Relaxed structures: Nb4C3

In Nb4C3, one C atom in 12 (site 2 of 2) was replaced by B, O or Si. All runs used one cell of 28 atoms, in which the atoms and the lattice relaxed.

O substituting for C (site 2 of 2) in Nb4C3 (R-3m), 1 in 12, relaxed in PBEsol:
{"group": "R-3m", "cell": {"a": 6.268, "c": 30.273}, "sites": [["C", "6c", 0, 0, 0.247], ["C", "9e", 0, 0.5, 0], ["C", "18h", 0.0007, 0.5003, 0.7527], ["Nb", "6c", 0, 0, 0.1242], ["Nb", "6c", 0, 0, 0.3764], ["Nb", "18h", 0.0011, 0.5005, 0.1242], ["Nb", "18h", 0.0091, 0.5045, 0.3784], ["O", "3a", 0, 0, 0]]}

Si substituting for C (site 2 of 2) in Nb4C3 (R-3m), 1 in 12, relaxed in PBEsol:
{"group": "R-3m", "cell": {"a": 6.313, "c": 30.766}, "sites": [["C", "6c", 0, 0, 0.2432], ["C", "9e", 0, 0.5, 0], ["C", "18h", 0.0004, 0.5002, 0.2468], ["Nb", "6c", 0, 0, 0.1245], ["Nb", "6c", 0, 0, 0.3769], ["Nb", "18h", 0.0055, 0.5027, 0.1253], ["Nb", "18h", 0.0181, 0.5091, 0.3802], ["Si", "3a", 0, 0, 0]]}
